Relaxed structures: MgHf4S8

One point defect at a time was put into MgHf4S8: Hf vacancy (site 1 of 2); Mg-on-Hf antisite (site 1 of 2). The perfect cell has 26 atoms. Its lattice was held, and the atoms relaxed.

A neutral Hf vacancy (site 1 of 2) in MgHf4S8 (C2/m), 26-atom cell, relaxed in r2SCAN:
25
Lattice="0 -7.2007 0 -0.067 -3.6004 -6.22 12.4337 0 0.0141" pbc="T T T"
Mg 6.051 -7.348 -6.158
S 0.989 -9.077 -4.625
S 10.28 -7.189 -4.587
S 7.208 -5.479 -4.587
S 0.952 -5.31 -4.623
S 4.083 -3.489 -4.647
S 7.224 -8.955 -4.534
S 4.196 -7.173 -4.455
S 10.373 -3.595 -4.489
Hf 0.085 -7.145 -3.309
Hf 5.996 -3.651 -3.318
Hf 9.292 -8.971 -3.099
Hf 9.292 -5.433 -3.099
Hf 3.075 -1.844 -3.106
Hf 6.065 -7.145 -2.904
Hf 0.154 -3.651 -2.895
S 1.954 -7.173 -1.758
S 8.21 -3.595 -1.71
S 11.36 -1.754 -1.665
S 8.304 -7.189 -1.611
S 11.375 -5.479 -1.612
S 5.197 -5.31 -1.59
S 2.067 -3.489 -1.566
S 5.161 -1.876 -1.588
Mg 0.099 -0.147 -0.055

A neutral Hf vacancy (site 1 of 2) in MgHf4S8 (C2/m), 26-atom cell, relaxed in PBEsol:
25
Lattice="0 -7.0934 0 -0.0648 -3.5467 -6.1945 12.2552 0 0.0114" pbc="T T T"
Mg 5.949 -7.24 -6.148
S 0.975 -8.93 -4.614
S 10.141 -7.082 -4.587
S 7.117 -5.388 -4.599
S 0.975 -5.252 -4.596
S 4.016 -3.436 -4.65
S 7.126 -8.835 -4.544
S 4.102 -7.036 -4.452
S 10.233 -3.541 -4.49
Hf 0.074 -7.046 -3.258
Hf 5.913 -3.601 -3.296
Hf 9.159 -8.842 -3.089
Hf 9.159 -5.357 -3.089
Hf 3.031 -1.812 -3.094
Hf 5.989 -7.046 -2.931
Hf 0.15 -3.601 -2.893
S 1.961 -7.036 -1.737
S 8.085 -3.541 -1.687
S 8.177 -7.082 -1.591
S 11.201 -5.388 -1.579
S 5.088 -5.252 -1.593
S 5.088 -1.837 -1.574
S 11.192 -1.742 -1.633
S 2.047 -3.436 -1.539
Mg 0.114 -0.147 -0.041

A neutral Mg-on-Hf antisite (site 1 of 2) in MgHf4S8 (C2/m), 26-atom cell, relaxed in r2SCAN:
26
Lattice="0 -7.2007 0 -0.067 -3.6004 -6.22 12.4337 0 0.0141" pbc="T T T"
Mg 6.075 -7.248 -6.192
S 0.989 -9.066 -4.619
S 7.224 -8.942 -4.583
S 10.281 -7.205 -4.624
S 7.215 -5.47 -4.606
S 0.96 -5.333 -4.619
S 4.105 -3.553 -4.627
S 4.174 -7.199 -4.479
S 10.369 -3.595 -4.518
Hf 12.396 -7.18 -3.278
Hf 6.121 -3.621 -3.271
Hf 9.292 -8.961 -3.099
Hf 9.292 -5.438 -3.099
Mg 3.075 -5.333 -3.106
Hf 3.075 -1.861 -3.106
Hf 6.187 -7.18 -2.921
Hf 0.029 -3.621 -2.942
S 1.975 -7.199 -1.734
S 8.215 -3.595 -1.681
S 8.303 -7.205 -1.575
S 11.368 -5.47 -1.592
S 5.189 -5.333 -1.594
S 2.045 -3.553 -1.586
S 5.161 -1.865 -1.594
S 11.36 -1.741 -1.616
Mg 0.075 -0.047 -0.021

A neutral Mg-on-Hf antisite (site 1 of 2) in MgHf4S8 (C2/m), 26-atom cell, relaxed in PBEsol:
26
Lattice="0 -7.0934 0 -0.0648 -3.5467 -6.1945 12.2552 0 0.0114" pbc="T T T"
Mg 5.991 -7.136 -6.172
S 0.98 -8.916 -4.614
S 7.129 -8.825 -4.59
S 10.14 -7.098 -4.623
S 7.122 -5.374 -4.612
S 0.955 -5.275 -4.614
S 4.054 -3.495 -4.634
S 4.095 -7.088 -4.487
S 10.208 -3.543 -4.528
Hf 12.214 -7.078 -3.233
Hf 6.037 -3.567 -3.237
Hf 9.159 -8.828 -3.089
Hf 9.159 -5.358 -3.089
Mg 3.031 -5.243 -3.094
Hf 3.031 -1.836 -3.094
Hf 0.026 -3.567 -2.951
Hf 6.104 -7.078 -2.944
S 1.968 -7.088 -1.701
S 8.178 -7.098 -1.554
S 11.196 -5.374 -1.565
S 5.107 -5.275 -1.575
S 2.009 -3.495 -1.555
S 8.11 -3.543 -1.65
S 5.083 -1.823 -1.575
S 11.189 -1.732 -1.588
Mg 0.071 -0.043 -0.016
